Relaxed structures: SiGe

One point defect at a time was put into SiGe: Si vacancy (next to 1 Ge and 3 Si); Ge vacancy (next to 3 Ge and 1 Si); Ge vacancy (next to 1 Ge and 3 Si). The perfect cell has 32 atoms. Its lattice was held, and the atoms relaxed.

A neutral Ge vacancy (next to 3 Ge and 1 Si) in SiGe (Ama2), 32-atom cell, relaxed in r2SCAN (VASP):
31
Lattice="7.8472 0 0 3.9236 0 -7.8434 0 11.0844 0" pbc="T T T"
Ge 5.161 0.467 -7.406
Ge 8.572 0.467 -7.406
Ge 10.79 10.434 -7.381
Si 6.866 4.874 -7.332
Si 10.79 4.869 -7.337
Si 4.907 6.232 -7.331
Si 8.826 6.232 -7.331
Si 2.943 3.417 -5.472
Ge 4.942 2.037 -5.443
Ge 8.791 2.037 -5.443
Si 6.866 3.485 -5.412
Si 4.926 7.655 -5.437
Si 8.807 7.655 -5.437
Ge 2.943 9.001 -5.365
Ge 6.866 9.091 -5.448
Ge 2.943 4.823 -3.503
Si 4.905 0.702 -3.42
Si 8.828 0.702 -3.42
Ge 6.866 4.834 -3.408
Ge 4.9 6.287 -3.442
Ge 8.832 6.287 -3.442
Si 2.943 10.437 -3.378
Si 6.866 10.435 -3.42
Ge 2.943 3.446 -1.453
Si 6.866 9.026 -1.485
Si 1.011 2.009 -1.449
Si 4.874 2.009 -1.449
Ge 6.866 3.384 -1.4
Ge 1.026 7.716 -1.408
Ge 4.86 7.716 -1.408
Si 2.943 9.21 -1.338

A neutral Ge vacancy (next to 3 Ge and 1 Si) in SiGe (Ama2), 32-atom cell, relaxed in PBEsol (GPAW):
31
Lattice="7.8638 0 0 3.9319 0 -7.8601 0 11.1042 0" pbc="T T T"
Ge 5.261 0.399 -7.427
Ge 8.5 0.399 -7.427
Si 10.813 4.882 -7.352
Ge 10.813 10.482 -7.399
Si 6.881 4.886 -7.346
Si 4.917 6.247 -7.344
Si 8.845 6.247 -7.344
Ge 4.96 2.021 -5.474
Ge 8.802 2.021 -5.474
Si 2.949 3.404 -5.503
Si 4.952 7.683 -5.455
Si 8.81 7.683 -5.455
Ge 6.881 9.172 -5.542
Si 6.881 3.492 -5.423
Ge 2.949 9.018 -5.377
Ge 2.949 4.828 -3.528
Si 4.914 0.698 -3.426
Si 8.847 0.698 -3.426
Ge 6.881 4.84 -3.4
Ge 4.91 6.309 -3.447
Ge 8.852 6.309 -3.447
Si 2.949 10.449 -3.365
Si 6.881 10.45 -3.436
Ge 2.949 3.454 -1.46
Si 6.881 9.043 -1.488
Si 1.021 1.995 -1.439
Si 4.877 1.995 -1.439
Ge 6.881 3.371 -1.388
Ge 1.048 7.748 -1.404
Ge 4.85 7.748 -1.404
Si 2.949 9.301 -1.25

A neutral Ge vacancy (next to 3 Ge and 1 Si) in SiGe (Ama2), 32-atom cell, relaxed in LDA (CP2K):
31
Lattice="7.7596 0 0 3.8798 0 -7.7554 0 10.9585 0" pbc="T T T"
Ge 5.146 0.421 -7.321
Ge 8.434 0.421 -7.321
Si 6.79 4.818 -7.251
Si 10.669 4.813 -7.256
Ge 10.669 10.326 -7.296
Si 4.851 6.166 -7.25
Si 8.728 6.166 -7.25
Ge 6.79 9.042 -5.461
Ge 4.891 2.002 -5.392
Ge 8.689 2.002 -5.392
Si 2.91 3.365 -5.415
Si 4.883 7.582 -5.377
Si 8.696 7.582 -5.377
Si 6.79 3.443 -5.345
Ge 2.91 8.897 -5.306
Ge 2.91 4.771 -3.47
Si 4.85 0.692 -3.383
Si 8.729 0.692 -3.383
Ge 6.79 4.782 -3.358
Ge 4.845 6.219 -3.402
Ge 8.734 6.219 -3.402
Si 6.79 10.309 -3.395
Si 2.91 10.311 -3.328
Si 6.79 8.918 -1.467
Si 1.005 1.979 -1.422
Si 4.815 1.979 -1.422
Ge 6.79 3.337 -1.379
Ge 2.91 3.409 -1.442
Ge 1.026 7.636 -1.392
Ge 4.794 7.636 -1.392
Si 2.91 9.149 -1.256
